Computed properties of AlB4P4Sb (I-4)

AlB4P4Sb was derived from GaB4P4Sb (I-4; itself made from BP by substitution) by replacing Ga by Al.

Our DFT code relaxed the cell in r2SCAN, with our DFT code's soft PAW datasets, plane waves to 500 eV, Gaussian smearing of 0.02 eV. That geometry also served for the hybrid HSE06 (our DFT code).

Computing times, on virtual CPUs of a shared AMD EPYC server
Method | k-points | One run
r2SCAN (our DFT code) | 6×6×6 | 36 s on 1 CPU
LAK (VASP) | 6×6×6 | not given
HLE17 (VASP) | 6×6×6 | not given
HSE06 (our DFT code) | 4×4×4 | 54 s on 1 CPU
HISS (our DFT code) | 4×4×4 | 60 s on 1 CPU
One run is the wall time to compute the 10-atom cell from scratch, at fixed geometry with those k-points, plus any analysis of its bands, orbitals and charges, which differs between methods.

Spin-orbit coupling is left out of the properties listed below, though the crystal holds Sb. The formation energy's elemental references include orthorhombic P. For the thermal conductivity, force constants were fitted to randomly displaced supercells, with k-meshes of their own, for the phonons' Boltzmann equation with three-phonon, four-phonon and isotope scattering. The crystal is perfect, ordered and at its 0 K volume, and conduction and scattering by electrons are left out. With r2SCAN or PBEsol, half of about 90 measured crystals came within a fifth and nine in ten within a factor of 2, not counting the softest and most anharmonic, for which no value is given. A random alloy can conduct several times less than an ordered one, and tens of times less if its masses differ widely. A learned potential lacks long-range dipole forces, and is typically 10 to 25% from DFT.

data_AlB4P4Sb
_symmetry_space_group_name_H-M 'I-4'
_symmetry_Int_Tables_number 82
_cell_length_a 7.669
_cell_length_b 7.669
_cell_length_c 4.896
_cell_angle_alpha 90
_cell_angle_beta 90
_cell_angle_gamma 90
loop_
_atom_site_label
_atom_site_fract_x
_atom_site_fract_y
_atom_site_fract_z
B1 0.1088 0.7096 0.0332
P1 0.1115 0.2135 0.2129
Al1 0 0 0.5
Sb1 0.5 0 0.25

Band gap (eV): r2SCAN gives 1.29, HSE06 gives 1.74
Formation energy (eV/atom): r2SCAN gives −0.249
Volume per atom (Å³): r2SCAN gives 14.40
Mean lattice thermal conductivity at 300 K (W/(m K)): r2SCAN gives 75.7

In r2SCAN the gap is indirect; the valence edge is mainly P p and B p. The cohesive energies that follow leave out zero-point motion and spin-orbit coupling. Auxiliary-field quantum Monte Carlo (AFQMC, in our DFT code with VASP) gives a cohesive energy of 4.73 ± 0.07 eV/atom at the r2SCAN geometry, while PBEsol gives 5.11, r2SCAN gives 4.69, Hartree-Fock gives 2.86 and the RPA on Hartree-Fock's orbitals gives 4.35.

At 0 K, r2SCAN finds no imaginary vibration at the zone centre.